Relaxed structures: PbHg2ZnTe4

In PbHg2ZnTe4, every Pb atom was replaced by Mg, Cd or Sn. Each began in the structure of PbHg2ZnTe4, and the atoms and the lattice relaxed within its symmetry.

PbHg2ZnTe4 (R3m), unstable to distortion according to a learned potential, relaxed in r2SCAN (VASP):
{"group": "R3m", "cell": {"a": 4.301, "c": 42.784}, "sites": [["Hg", "3a", 0, 0, 0.7459], ["Hg", "3a", 0, 0, 0.9982], ["Pb", "3a", 0, 0, 0.5021], ["Te", "3a", 0, 0, 0.1228], ["Te", "3a", 0, 0, 0.3733], ["Te", "3a", 0, 0, 0.6209], ["Te", "3a", 0, 0, 0.8831], ["Zn", "3a", 0, 0, 0.2537]]}

PbHg2ZnTe4 (R3m), unstable to distortion according to a learned potential, relaxed in PBEsol (VASP):
{"group": "R3m", "cell": {"a": 4.237, "c": 42.28}, "sites": [["Hg", "3a", 0, 0, 0.002], ["Hg", "3a", 0, 0, 0.2539], ["Pb", "3a", 0, 0, 0.4978], ["Te", "3a", 0, 0, 0.1163], ["Te", "3a", 0, 0, 0.3788], ["Te", "3a", 0, 0, 0.6269], ["Te", "3a", 0, 0, 0.8777], ["Zn", "3a", 0, 0, 0.7466]]}

MgHg2ZnTe4 (R3m), unstable to distortion according to a learned potential, relaxed in r2SCAN (VASP):
{"group": "R3m", "cell": {"a": 4.215, "c": 41.763}, "sites": [["Hg", "3a", 0, 0, 0.002], ["Hg", "3a", 0, 0, 0.2497], ["Mg", "3a", 0, 0, 0.4978], ["Te", "3a", 0, 0, 0.123], ["Te", "3a", 0, 0, 0.3804], ["Te", "3a", 0, 0, 0.6256], ["Te", "3a", 0, 0, 0.8711], ["Zn", "3a", 0, 0, 0.7504]]}

MgHg2ZnTe4 (R3m), unstable to distortion according to a learned potential, relaxed in PBEsol (VASP):
{"group": "R3m", "cell": {"a": 4.164, "c": 41.276}, "sites": [["Hg", "3a", 0, 0, 0.7502], ["Hg", "3a", 0, 0, 0.9978], ["Mg", "3a", 0, 0, 0.5023], ["Te", "3a", 0, 0, 0.1281], ["Te", "3a", 0, 0, 0.374], ["Te", "3a", 0, 0, 0.6201], ["Te", "3a", 0, 0, 0.8778], ["Zn", "3a", 0, 0, 0.2497]]}

CdHg2ZnTe4 (R3m), unstable to distortion according to a learned potential, relaxed in r2SCAN (VASP):
{"group": "R3m", "cell": {"a": 4.232, "c": 41.921}, "sites": [["Cd", "3a", 0, 0, 0.5022], ["Hg", "3a", 0, 0, 0.7496], ["Hg", "3a", 0, 0, 0.9981], ["Te", "3a", 0, 0, 0.127], ["Te", "3a", 0, 0, 0.3739], ["Te", "3a", 0, 0, 0.6199], ["Te", "3a", 0, 0, 0.8787], ["Zn", "3a", 0, 0, 0.2506]]}

CdHg2ZnTe4 (R3m), unstable to distortion according to a learned potential, relaxed in PBEsol (VASP):
{"group": "R3m", "cell": {"a": 4.174, "c": 41.362}, "sites": [["Cd", "3a", 0, 0, 0.5023], ["Hg", "3a", 0, 0, 0.7498], ["Hg", "3a", 0, 0, 0.9978], ["Te", "3a", 0, 0, 0.1268], ["Te", "3a", 0, 0, 0.3739], ["Te", "3a", 0, 0, 0.6202], ["Te", "3a", 0, 0, 0.879], ["Zn", "3a", 0, 0, 0.2503]]}

SnHg2ZnTe4 (R3m), unstable to distortion according to a learned potential, relaxed in r2SCAN (VASP):
{"group": "R3m", "cell": {"a": 4.292, "c": 42.215}, "sites": [["Hg", "3a", 0, 0, 0.0005], ["Hg", "3a", 0, 0, 0.2529], ["Sn", "3a", 0, 0, 0.4982], ["Te", "3a", 0, 0, 0.1219], ["Te", "3a", 0, 0, 0.3815], ["Te", "3a", 0, 0, 0.626], ["Te", "3a", 0, 0, 0.8748], ["Zn", "3a", 0, 0, 0.7443]]}

SnHg2ZnTe4 (R3m), unstable to distortion according to a learned potential, relaxed in PBEsol (VASP):
{"group": "R3m", "cell": {"a": 4.224, "c": 41.71}, "sites": [["Hg", "3a", 0, 0, 0.7471], ["Hg", "3a", 0, 0, 0.9983], ["Sn", "3a", 0, 0, 0.5022], ["Te", "3a", 0, 0, 0.1251], ["Te", "3a", 0, 0, 0.3738], ["Te", "3a", 0, 0, 0.6196], ["Te", "3a", 0, 0, 0.8802], ["Zn", "3a", 0, 0, 0.2538]]}

CdHg2ZnTe4 (R3m), held on the lattice of PbHg2ZnTe4, relaxed in r2SCAN (VASP):
{"group": "R3m", "cell": {"a": 4.301, "c": 42.782}, "sites": [["Cd", "3a", 0, 0, 0.5022], ["Hg", "3a", 0, 0, 0.7495], ["Hg", "3a", 0, 0, 0.9985], ["Te", "3a", 0, 0, 0.127], ["Te", "3a", 0, 0, 0.3739], ["Te", "3a", 0, 0, 0.6194], ["Te", "3a", 0, 0, 0.8782], ["Zn", "3a", 0, 0, 0.2514]]}

CdHg2ZnTe4 (R3m), held on the lattice of PbHg2ZnTe4, relaxed in PBEsol (VASP):
{"group": "R3m", "cell": {"a": 4.237, "c": 42.28}, "sites": [["Cd", "3a", 0, 0, 0.4978], ["Hg", "3a", 0, 0, 0.002], ["Hg", "3a", 0, 0, 0.2504], ["Te", "3a", 0, 0, 0.1212], ["Te", "3a", 0, 0, 0.38], ["Te", "3a", 0, 0, 0.6261], ["Te", "3a", 0, 0, 0.8732], ["Zn", "3a", 0, 0, 0.7494]]}
